Bi2OTe2 (C2/m)

This crystal was modelled from Bi2OS2 (C2/m) by replacing S by Te.

Our DFT code relaxed the cell in r2SCAN+D3(BJ), with our DFT code's soft PAW datasets, plane waves to 500 eV, Gaussian smearing of 0.02 eV. A copy was also relaxed with the hybrid HSE06+D3(BJ) (our DFT code) and rVV10 (our DFT code).

Computing times, on virtual CPUs of a shared AMD EPYC server
Method | k-points | One run
r2SCAN+D3(BJ) (our DFT code) | 6×6×2 | 66 s on 1 CPU
r2SCAN+D3(BJ) (VASP) | 6×6×2 | not given
rVV10 (our DFT code) | 6×6×2 | 42 s on 1 CPU
r2SCAN+rVV10 (VASP) | 6×6×2 | not given
DD-r2SCANH (our DFT code) | 4×4×1 | 35 s on 2 CPUs
HSE06+D3(BJ) (our DFT code) | 5×5×2 | 72 s on 2 CPUs
One run is the wall time to compute the 10-atom cell from scratch, at fixed geometry with those k-points, plus any analysis of its bands, orbitals and charges, which differs between methods. One run of DD-r2SCANH (our DFT code) leaves out the run for its permittivity. Semilocal runs correct the energies, forces and stresses of HSE06+D3(BJ) (our DFT code) for a coarse k-mesh, and a single run's time leaves them out.

Spin-orbit coupling is left out of the properties listed below, though the crystal holds Bi and Te. HSE06+D3(BJ) (our DFT code): In tests on layered crystals, this functional made a layer's own lattice about 1% too small, and put the layers about 3% too close. The HSE06+D3(BJ) k-mesh is coarse, which can put its gap about 0.05 eV off.

Property | Method and value
Band gap (eV) | r2SCAN+D3(BJ) gives 0.47, HSE06+D3(BJ) gives 0.43, rVV10 gives 0.12
Formation energy (eV/atom) | r2SCAN+D3(BJ) gives −0.569, HSE06+D3(BJ) gives −0.510, rVV10 gives −0.538
Volume per atom (Å³) | r2SCAN+D3(BJ) gives 29.25, HSE06+D3(BJ) gives 26.95, rVV10 gives 30.27
Bulk modulus (GPa) | HSE06+D3(BJ) gives 35
Harmonic-mean electron mass (m_e) | r2SCAN+D3(BJ) gives 0.201, HSE06+D3(BJ) gives 0.144
Shear modulus (GPa) | HSE06+D3(BJ) gives 20

In r2SCAN+D3(BJ) the gap is indirect; the valence edge is mainly Te p; the conduction edge is mainly Bi p. HLE16 in the program VASP disagrees on the band gap, giving 0.72 eV.

At 0 K, r2SCAN+D3(BJ) finds no imaginary vibration at the zone centre, though rVV10 finds almost no stiffness against one strain.

The crystal is monoclinic, C2/m (No. 12), with a = 12.190 Å, b = 4.332 Å, c = 11.406 Å, β = 103.8°. Its sites are O 4i (0.2521, 0, 0.0662); Te 4i (0.3538, 0, 0.4047), 4i (0.5642, 0, 0.1795); Bi 4i (0.1116, 0, 0.3777), 4i (0.7912, 0, 0.1249).